Relaxed structures: Sn3Si4C3

In Sn3Si4C3, a fraction x of the Sn atoms was replaced by Ge. Every composition used one cell of 10 atoms with 3 of these sites, and the atoms and the lattice relaxed.

Sn3Si4C3 (Cm), relaxed in PBEsol:
{"group": "Cm", "cell": {"a": 20.223, "b": 3.277, "c": 5.055, "beta": 103.67}, "sites": [["C", "2a", 0.0763, 0, 0.3065], ["C", "2a", 0.4112, 0.5, 0.1515], ["C", "2a", 0.4949, 0, 0.8058], ["Si", "2a", 0.0715, 0.5, 0.1017], ["Si", "2a", 0.321, 0, 0.5854], ["Si", "2a", 0.3288, 0.5, 0.2678], ["Si", "2a", 0.4167, 0, 0.9511], ["Sn", "2a", 0.1874, 0, 0.5364], ["Sn", "2a", 0.1962, 0.5, 0.0141], ["Sn", "2a", 0.4959, 0.5, 0.5296]]}

Sn2GeSi4C3 (Cm), relaxed in r2SCAN:
{"group": "Cm", "cell": {"a": 20.037, "b": 3.225, "c": 4.905, "beta": 102.94}, "sites": [["C", "2a", 0.0699, 0, 0.3079], ["C", "2a", 0.4174, 0.5, 0.17], ["C", "2a", 0.4952, 0, 0.7674], ["Ge", "2a", 0.4959, 0.5, 0.5215], ["Si", "2a", 0.0689, 0.5, 0.0914], ["Si", "2a", 0.3203, 0, 0.6], ["Si", "2a", 0.3319, 0.5, 0.2779], ["Si", "2a", 0.4197, 0, 0.9514], ["Sn", "2a", 0.1837, 0, 0.5362], ["Sn", "2a", 0.1972, 0.5, 0.0263]]}

Sn2GeSi4C3 (Cm), relaxed in PBEsol:
{"group": "Cm", "cell": {"a": 19.995, "b": 3.21, "c": 4.888, "beta": 102.82}, "sites": [["C", "2a", 0.07, 0, 0.3075], ["C", "2a", 0.4179, 0.5, 0.1712], ["C", "2a", 0.4953, 0, 0.7665], ["Ge", "2a", 0.4959, 0.5, 0.5213], ["Si", "2a", 0.0691, 0.5, 0.0901], ["Si", "2a", 0.3194, 0, 0.6042], ["Si", "2a", 0.3318, 0.5, 0.2762], ["Si", "2a", 0.4201, 0, 0.9522], ["Sn", "2a", 0.183, 0, 0.5342], ["Sn", "2a", 0.1977, 0.5, 0.0266]]}

SnGe2Si4C3 (Cm), relaxed in r2SCAN:
{"group": "Cm", "cell": {"a": 19.633, "b": 3.202, "c": 4.792, "beta": 103.25}, "sites": [["C", "2a", 0.0737, 0, 0.3123], ["C", "2a", 0.4159, 0.5, 0.1651], ["C", "2a", 0.4977, 0, 0.7679], ["Ge", "2a", 0.1942, 0.5, 0.0321], ["Ge", "2a", 0.4966, 0.5, 0.5185], ["Si", "2a", 0.0741, 0.5, 0.094], ["Si", "2a", 0.3182, 0, 0.5894], ["Si", "2a", 0.3251, 0.5, 0.2511], ["Si", "2a", 0.4198, 0, 0.9457], ["Sn", "2a", 0.1847, 0, 0.5738]]}

SnGe2Si4C3 (Cm), relaxed in PBEsol:
{"group": "Cm", "cell": {"a": 19.667, "b": 3.185, "c": 4.762, "beta": 103.13}, "sites": [["C", "2a", 0.0737, 0, 0.3128], ["C", "2a", 0.4164, 0.5, 0.1666], ["C", "2a", 0.4978, 0, 0.7675], ["Ge", "2a", 0.1946, 0.5, 0.0362], ["Ge", "2a", 0.4966, 0.5, 0.5182], ["Si", "2a", 0.0741, 0.5, 0.0928], ["Si", "2a", 0.3176, 0, 0.5929], ["Si", "2a", 0.3249, 0.5, 0.2448], ["Si", "2a", 0.4203, 0, 0.946], ["Sn", "2a", 0.1841, 0, 0.5723]]}

Ge3Si4C3 (Cm), relaxed in PBEsol:
{"group": "Cm", "cell": {"a": 18.526, "b": 3.306, "c": 4.767, "beta": 104.75}, "sites": [["C", "2a", 0.0822, 0, 0.3272], ["C", "2a", 0.4148, 0.5, 0.1624], ["C", "2a", 0.499, 0, 0.7727], ["Ge", "2a", 0.1831, 0, 0.605], ["Ge", "2a", 0.1955, 0.5, 0.9759], ["Ge", "2a", 0.499, 0.5, 0.5273], ["Si", "2a", 0.0806, 0.5, 0.1102], ["Si", "2a", 0.3083, 0, 0.5659], ["Si", "2a", 0.3215, 0.5, 0.2579], ["Si", "2a", 0.416, 0, 0.9457]]}
